Relaxed structures: GaAl2BP4

In GaAl2BP4, one B atom in 4 was replaced by Si or Ge. All runs used one cell of 32 atoms, in which the atoms and the lattice relaxed.

GaAl2BP4 (Pmm2), relaxed in r2SCAN (VASP):
{"group": "Pmm2", "cell": {"a": 3.663, "b": 3.679, "c": 10.724}, "sites": [["Al", "1b", 0, 0.5, 0.995], ["Al", "1c", 0.5, 0, 0.7281], ["B", "1c", 0.5, 0, 0.2307], ["Ga", "1b", 0, 0.5, 0.4629], ["P", "1a", 0, 0, 0.33], ["P", "1a", 0, 0, 0.8622], ["P", "1d", 0.5, 0.5, 0.1308], ["P", "1d", 0.5, 0.5, 0.5955]]}

Si substituting for B in GaAl2BP4 (Pmm2), 1 in 4, relaxed in r2SCAN (VASP):
{"group": "Fmm2", "cell": {"a": 7.516, "b": 14.815, "c": 21.225}, "sites": [["Al", "4a", 0, 0, 0.4698], ["Al", "4a", 0, 0, 0.9705], ["Al", "8c", 0, 0.2491, 0.9692], ["Al", "16e", 0.2481, 0.1265, 0.3368], ["B", "4a", 0, 0, 0.2181], ["B", "8c", 0, 0.2453, 0.2186], ["Ga", "16e", 0.2472, 0.1262, 0.1019], ["P", "8b", 0.25, 0.25, 0.0345], ["P", "8b", 0.25, 0.25, 0.2679], ["P", "8c", 0, 0.1236, 0.1688], ["P", "8c", 0, 0.1236, 0.9018], ["P", "8c", 0, 0.1259, 0.4031], ["P", "8c", 0, 0.1367, 0.6661], ["P", "8d", 0.2241, 0, 0.2707], ["P", "8d", 0.2487, 0, 0.5364], ["Si", "4a", 0, 0, 0.723]]}

Si substituting for B in GaAl2BP4 (Pmm2), 1 in 4, relaxed in PBEsol (VASP):
{"group": "Fmm2", "cell": {"a": 7.501, "b": 14.779, "c": 21.211}, "sites": [["Al", "4a", 0, 0, 0.3036], ["Al", "4a", 0, 0, 0.8022], ["Al", "8c", 0, 0.249, 0.3017], ["Al", "16e", 0.2483, 0.1267, 0.6688], ["B", "4a", 0, 0, 0.5498], ["B", "8c", 0, 0.2447, 0.551], ["Ga", "16e", 0.2474, 0.1263, 0.4348], ["P", "8b", 0.25, 0.25, 0.0992], ["P", "8b", 0.25, 0.25, 0.3673], ["P", "8c", 0, 0.1233, 0.2342], ["P", "8c", 0, 0.1233, 0.5016], ["P", "8c", 0, 0.126, 0.7353], ["P", "8c", 0, 0.1378, 0.9989], ["P", "8d", 0.222, 0, 0.6027], ["P", "8d", 0.2481, 0, 0.8695], ["Si", "4a", 0, 0, 0.0558]]}

Si substituting for B in GaAl2BP4 (Pmm2), 1 in 4, relaxed in LDA (CP2K):
{"group": "Fmm2", "cell": {"a": 7.445, "b": 14.685, "c": 21.039}, "sites": [["Al", "4a", 0, 0, 0.4697], ["Al", "4a", 0, 0, 0.9709], ["Al", "8c", 0, 0.2491, 0.9692], ["Al", "16e", 0.2484, 0.1267, 0.3365], ["B", "4a", 0, 0, 0.2177], ["B", "8c", 0, 0.2448, 0.2186], ["Ga", "16e", 0.2473, 0.1263, 0.1022], ["P", "8b", 0.25, 0.25, 0.0347], ["P", "8b", 0.25, 0.25, 0.2672], ["P", "8c", 0, 0.1233, 0.1693], ["P", "8c", 0, 0.1234, 0.9019], ["P", "8c", 0, 0.126, 0.4029], ["P", "8c", 0, 0.1376, 0.6664], ["P", "8d", 0.2232, 0, 0.2706], ["P", "8d", 0.2482, 0, 0.5367], ["Si", "4a", 0, 0, 0.7229]]}

Ge substituting for B in GaAl2BP4 (Pmm2), 1 in 4, relaxed in r2SCAN (VASP):
{"group": "Fmm2", "cell": {"a": 7.537, "b": 14.877, "c": 21.263}, "sites": [["Al", "4a", 0, 0, 0.2794], ["Al", "4a", 0, 0, 0.7799], ["Al", "8c", 0, 0.2483, 0.281], ["Al", "16e", 0.2458, 0.1271, 0.9127], ["B", "4a", 0, 0, 0.032], ["B", "8c", 0, 0.2443, 0.0322], ["Ga", "16e", 0.2472, 0.127, 0.1486], ["Ge", "4a", 0, 0, 0.5262], ["P", "8b", 0.25, 0.25, 0.2162], ["P", "8b", 0.25, 0.25, 0.4822], ["P", "8c", 0, 0.1231, 0.3486], ["P", "8c", 0, 0.1231, 0.0814], ["P", "8c", 0, 0.1266, 0.8458], ["P", "8c", 0, 0.1414, 0.5856], ["P", "8d", 0.2134, 0, 0.9769], ["P", "8d", 0.2486, 0, 0.7133]]}

Ge substituting for B in GaAl2BP4 (Pmm2), 1 in 4, relaxed in PBEsol (VASP):
{"group": "Fmm2", "cell": {"a": 7.521, "b": 14.825, "c": 21.244}, "sites": [["Al", "4a", 0, 0, 0.279], ["Al", "4a", 0, 0, 0.78], ["Al", "8c", 0, 0.248, 0.2808], ["Al", "16e", 0.2457, 0.1277, 0.9132], ["B", "4a", 0, 0, 0.0328], ["B", "8c", 0, 0.2437, 0.0322], ["Ga", "16e", 0.2473, 0.127, 0.1481], ["Ge", "4a", 0, 0, 0.5254], ["P", "8b", 0.25, 0.25, 0.2157], ["P", "8b", 0.25, 0.25, 0.4836], ["P", "8c", 0, 0.1228, 0.3489], ["P", "8c", 0, 0.1228, 0.0811], ["P", "8c", 0, 0.1269, 0.8459], ["P", "8c", 0, 0.142, 0.5852], ["P", "8d", 0.2114, 0, 0.9772], ["P", "8d", 0.2481, 0, 0.7128]]}

Ge substituting for B in GaAl2BP4 (Pmm2), 1 in 4, relaxed in LDA (CP2K):
{"group": "Fmm2", "cell": {"a": 7.463, "b": 14.739, "c": 21.078}, "sites": [["Al", "4a", 0, 0, 0.3034], ["Al", "4a", 0, 0, 0.8024], ["Al", "8c", 0, 0.2483, 0.3015], ["Al", "16e", 0.246, 0.1274, 0.6694], ["B", "4a", 0, 0, 0.55], ["B", "8c", 0, 0.2438, 0.5502], ["Ga", "16e", 0.2472, 0.127, 0.4342], ["Ge", "4a", 0, 0, 0.0563], ["P", "8b", 0.25, 0.25, 0.0995], ["P", "8b", 0.25, 0.25, 0.3664], ["P", "8c", 0, 0.1229, 0.5015], ["P", "8c", 0, 0.1229, 0.2338], ["P", "8c", 0, 0.1267, 0.7365], ["P", "8c", 0, 0.1419, 0.9971], ["P", "8d", 0.2131, 0, 0.6053], ["P", "8d", 0.2482, 0, 0.8694]]}
